Relaxed structures: Li2TiMoO6

Hydrostatic pressure was applied to Li2TiMoO6. The atoms and the lattice relaxed at each pressure.

Li2TiMoO6 (P4/mmm), unstable to distortion according to a learned potential, relaxed in PBE:
{"group": "P4/mmm", "cell": {"a": 3.852, "c": 7.736}, "sites": [["Li", "2h", 0.5, 0.5, 0.1656], ["Mo", "1b", 0, 0, 0.5], ["O", "2e", 0, 0.5, 0.5], ["O", "2f", 0, 0.5, 0], ["O", "2g", 0, 0, 0.2566], ["Ti", "1a", 0, 0, 0]]}

Li2TiMoO6 (P4/mmm), at 5 GPa, relaxed in PBE:
{"group": "P4/mmm", "cell": {"a": 3.819, "c": 7.662}, "sites": [["Li", "2h", 0.5, 0.5, 0.1665], ["Mo", "1b", 0, 0, 0.5], ["O", "2e", 0, 0.5, 0.5], ["O", "2f", 0, 0.5, 0], ["O", "2g", 0, 0, 0.2559], ["Ti", "1a", 0, 0, 0]]}

Li2TiMoO6 (P4/mmm), at 10 GPa, relaxed in PBE:
{"group": "P4/mmm", "cell": {"a": 3.79, "c": 7.596}, "sites": [["Li", "2h", 0.5, 0.5, 0.1673], ["Mo", "1b", 0, 0, 0.5], ["O", "2e", 0, 0.5, 0.5], ["O", "2f", 0, 0.5, 0], ["O", "2g", 0, 0, 0.2553], ["Ti", "1a", 0, 0, 0]]}

Li2TiMoO6 (P4/mmm), at 20 GPa, relaxed in PBE:
{"group": "P4/mmm", "cell": {"a": 3.739, "c": 7.486}, "sites": [["Li", "2h", 0.5, 0.5, 0.169], ["Mo", "1b", 0, 0, 0.5], ["O", "2e", 0, 0.5, 0.5], ["O", "2f", 0, 0.5, 0], ["O", "2g", 0, 0, 0.2543], ["Ti", "1a", 0, 0, 0]]}
